Computed properties of NbSi4C5 (Imm2)

The starting structure is that of SiC (F-43m), with 1/5 of the Si replaced by Nb in one ordered arrangement.

Structure relaxed by PBEsol in a DFT program. Relaxed separately: the machine-learned potential MACE-MPA-0.

Computing times, on virtual CPUs of a shared Intel Xeon (Granite Rapids) server
Method | k-points | One run
PBEsol | 10×10×10 | 3.3 min on 1 CPU
r2SCAN | 10×10×10 | 4.9 min on 1 CPU
MACE-MPA-0 | n/a | under 1 s on 1 CPU
One run is the wall time to compute the 10-atom cell from scratch, at fixed geometry with those k-points, plus any analysis of its bands, orbitals and charges, which differs between methods.

The density of states is a broadened average over interpolated bands, and can be 20% or more from the value at the Fermi level itself. The formation energy's elemental references include diamond-cubic C.

The crystal is orthorhombic (Imm2). Its primitive cell in extended XYZ format, in Å:
10
Lattice="-3.1047 0 0 0 0 -4.4354 1.5524 -7.9934 2.2177" pbc="T T T"
C 0 -3.198 0.021
C -1.552 -4.795 -2.197
C 0 -6.201 0.047
C 0 0 -0.227
C -1.552 -1.792 -2.17
Si -1.552 -3.262 -3.327
Si 0 -4.732 -1.109
Si -1.552 -6.324 1.098
Si 0 -1.669 -1.12
Nb -1.552 0 -3.214

Property | PBEsol | MACE-MPA-0
Formation energy (eV/atom) | −0.036 | −0.080
Volume per atom (Å³) | 11.01 | 11.23
Bulk modulus (GPa) | n/a | 194
Density of states at E_F (states/eV per atom) | 0.21 | n/a

It has no band gap in PBEsol, and the states at the Fermi level are mainly Nb d. The tight-binding model GFN1-xTB disagrees on the density of states at E_F, giving 0.63 states/eV per atom.

At 0 K, MACE-MPA-0 finds no imaginary vibration in a supercell of 80 atoms.